Relaxed structures: Hf3S5Se

In a sheet of Hf3S5Se, a fraction x of the Se atoms was replaced by Te. Every composition used one cell of 18 atoms with 2 of these sites, and the atoms and the in-plane lattice relaxed.

A sheet of Hf6S10TeSe, relaxed in PBE (GPAW):
18
Lattice="9.7402 -0.0035 0 -1.3992 7.2515 0 0 0 16.1183" pbc="T T F"
S 4.137 0.799 6.545
S 6.957 3.218 6.482
S 3.465 4.427 6.529
S 6.246 6.848 6.489
S 0.715 2.003 6.555
S 0.01 5.659 6.555
Hf 6.266 1.21 7.933
Hf 9.016 3.618 7.938
Hf 5.569 4.829 7.933
Hf 8.294 7.239 7.934
Hf 2.806 2.438 7.956
Hf 2.114 6.03 7.957
S 8.319 1.615 9.374
S 4.911 2.83 9.373
S 7.629 5.219 9.373
S 4.215 6.448 9.37
Se 1.365 4.024 9.583
Te 2.077 0.4 9.89
